Relaxed structures: InAl3PSb3

In InAl3PSb3, every P atom was replaced by N or As. Each began in the structure of InAl3PSb3, and the atoms and the lattice relaxed within its symmetry.

InAl3PSb3 (R3m), relaxed in mBEEF (VASP):
{"group": "R3m", "cell": {"a": 8.591, "c": 10.571}, "sites": [["Al", "9b", 0.1775, 0.355, 0.3364], ["In", "3a", 0, 0, 0.9918], ["P", "3a", 0, 0, 0.7428], ["Sb", "9b", 0.1735, 0.347, 0.0853]]}

InAl3PSb3 (R3m), relaxed in CAM-B3LYP+SOC (our DFT code):
{"group": "R3m", "cell": {"a": 8.584, "c": 10.562}, "sites": [["Al", "9b", 0.1762, 0.3523, 0.337], ["In", "3a", 0, 0, 0.9888], ["P", "3a", 0, 0, 0.7418], ["Sb", "9b", 0.1725, 0.345, 0.0861]]}

InAl3PSb3 (R3m), relaxed in LDA (CP2K):
{"group": "R3m", "cell": {"a": 8.5, "c": 10.453}, "sites": [["Al", "9b", 0.1765, 0.3529, 0.3372], ["In", "3a", 0, 0, 0.9883], ["P", "3a", 0, 0, 0.7416], ["Sb", "9b", 0.173, 0.3461, 0.0862]]}

InAl3NSb3 (R3m), relaxed in mBEEF (VASP):
{"group": "R3m", "cell": {"a": 8.133, "c": 10.203}, "sites": [["Al", "9b", 0.2006, 0.4012, 0.3445], ["In", "3a", 0, 0, 0.9727], ["N", "3a", 0, 0, 0.7339], ["Sb", "9b", 0.1785, 0.3571, 0.0866]]}

InAl3NSb3 (R3m), relaxed in HSE06 (our DFT code):
{"group": "R3m", "cell": {"a": 8.17, "c": 10.094}, "sites": [["Al", "9b", 0.201, 0.402, 0.3449], ["In", "3a", 0, 0, 0.9746], ["N", "3a", 0, 0, 0.7368], ["Sb", "9b", 0.1791, 0.3581, 0.0847]]}

InAl3AsSb3 (R3m), relaxed in r2SCAN (our DFT code):
{"group": "R3m", "cell": {"a": 8.683, "c": 10.668}, "sites": [["Al", "9b", 0.1735, 0.347, 0.336], ["As", "3a", 0, 0, 0.7415], ["In", "3a", 0, 0, 0.9921], ["Sb", "9b", 0.1727, 0.3455, 0.0862]]}

InAl3AsSb3 (R3m), relaxed in mBEEF (VASP):
{"group": "R3m", "cell": {"a": 8.671, "c": 10.662}, "sites": [["Al", "9b", 0.1736, 0.3471, 0.3357], ["As", "3a", 0, 0, 0.7418], ["In", "3a", 0, 0, 0.9929], ["Sb", "9b", 0.1726, 0.3453, 0.086]]}

InAl3AsSb3 (R3m), relaxed in HSE06 (our DFT code):
{"group": "R3m", "cell": {"a": 8.675, "c": 10.658}, "sites": [["Al", "9b", 0.1733, 0.3467, 0.3359], ["As", "3a", 0, 0, 0.7416], ["In", "3a", 0, 0, 0.9921], ["Sb", "9b", 0.1726, 0.3453, 0.0862]]}

InAl3AsSb3 (R3m), relaxed in CAM-B3LYP+SOC (our DFT code):
{"group": "R3m", "cell": {"a": 8.664, "c": 10.643}, "sites": [["Al", "9b", 0.173, 0.3461, 0.3358], ["As", "3a", 0, 0, 0.7419], ["In", "3a", 0, 0, 0.9924], ["Sb", "9b", 0.1723, 0.3445, 0.0861]]}

InAl3AsSb3 (R3m), relaxed in LDA (CP2K):
{"group": "R3m", "cell": {"a": 8.583, "c": 10.537}, "sites": [["Al", "9b", 0.1731, 0.3462, 0.3359], ["As", "3a", 0, 0, 0.7414], ["In", "3a", 0, 0, 0.9922], ["Sb", "9b", 0.1727, 0.3454, 0.0862]]}

InAl3AsSb3 (R3m), held on the lattice of InAl3PSb3, relaxed in r2SCAN (our DFT code):
{"group": "R3m", "cell": {"a": 8.601, "c": 10.585}, "sites": [["Al", "9b", 0.1736, 0.3471, 0.336], ["As", "3a", 0, 0, 0.7413], ["In", "3a", 0, 0, 0.9916], ["Sb", "9b", 0.1728, 0.3456, 0.0863]]}

InAl3AsSb3 (R3m), held on the lattice of InAl3PSb3, relaxed in PBEsol (our DFT code):
{"group": "R3m", "cell": {"a": 8.571, "c": 10.539}, "sites": [["Al", "9b", 0.1738, 0.3475, 0.3358], ["As", "3a", 0, 0, 0.7422], ["In", "3a", 0, 0, 0.9923], ["Sb", "9b", 0.173, 0.3459, 0.086]]}

InAl3AsSb3 (R3m), held on the lattice of InAl3PSb3, relaxed in mBEEF (VASP):
{"group": "R3m", "cell": {"a": 8.591, "c": 10.57}, "sites": [["Al", "9b", 0.1737, 0.3474, 0.3357], ["As", "3a", 0, 0, 0.7419], ["In", "3a", 0, 0, 0.9929], ["Sb", "9b", 0.1727, 0.3455, 0.086]]}

InAl3AsSb3 (R3m), held on the lattice of InAl3PSb3, relaxed in HSE06 (our DFT code):
{"group": "R3m", "cell": {"a": 8.59, "c": 10.572}, "sites": [["Al", "9b", 0.1734, 0.3468, 0.3359], ["As", "3a", 0, 0, 0.7415], ["In", "3a", 0, 0, 0.9917], ["Sb", "9b", 0.1727, 0.3454, 0.0863]]}
